Crystal record: CoPdAu2Sn4 (C2/m)

The starting structure is that of PdAuSn2 (P-3m1), with 1/2 of the Pd replaced by Co in one ordered arrangement.

Method
We optimised the atoms and lattice with plane-wave r2SCAN in VASP, keeping the symmetry. For comparison we relaxed it with PBEsol (VASP) and the machine-learned potential SevenNet-l3i5.

Computing times, on virtual CPUs of a shared AMD EPYC server
Method | k-points | One run
r2SCAN (VASP) | 10×10×10 | not given
r2SCAN (GPAW) | 10×10×10 | 31 min on 8 CPUs
PBEsol (VASP) | 10×10×10 | not given
SevenNet-l3i5 | n/a | under 1 s on 1 CPU
PBEsol+DMFT (w2dynamics) | 8×8×8 | not given
One run is the wall time to compute the 8-atom cell from scratch, at fixed geometry with those k-points, plus any analysis of its bands, orbitals and charges, which differs between methods. DMFT's k-points and times are for primitive cells, which can have fewer atoms, and one run covers its bands and all the iterations of its loop.

The properties listed below are for a state with no moment on Co. The density of states is a broadened average over interpolated bands, and can be 20% or more from the value at the Fermi level itself.

Properties
Formation energy (eV/atom): r2SCAN gives −0.182, PBEsol gives −0.283, SevenNet-l3i5 gives −0.246
Volume per atom (Å³): r2SCAN gives 20.33, PBEsol gives 19.91, SevenNet-l3i5 gives 21.09
Bulk modulus (GPa): SevenNet-l3i5 gives 90
Density of states at E_F (states/eV per atom): r2SCAN gives 0.48, PBEsol gives 0.51

It has no band gap in r2SCAN. Dynamical mean-field theory (PBEsol+DMFT in w2dynamics; U = 7.3 eV and J = 0.88 eV on Co d) describes the paramagnet at 600 K. Such results depend on U and J. The paramagnet is a Fermi liquid. It has a mass enhancement of 1.2 and no large unscreened d moment.

Stability
At 0 K, SevenNet-l3i5 finds no imaginary vibration in a supercell of 64 atoms.

Structure
data_CoPdAu2Sn4
_symmetry_space_group_name_H-M 'C2/m'
_symmetry_Int_Tables_number 12
_cell_length_a 12.972
_cell_length_b 4.159
_cell_length_c 7.237
_cell_angle_alpha 90
_cell_angle_beta 123.59
_cell_angle_gamma 90
loop_
_atom_site_label
_atom_site_fract_x
_atom_site_fract_y
_atom_site_fract_z
Co1 0 0.5 0
Pd1 0 0 0.5
Sn1 0.1045 0 0.2605
Sn2 0.3872 0 0.2085
Au1 0.2529 0 0.7465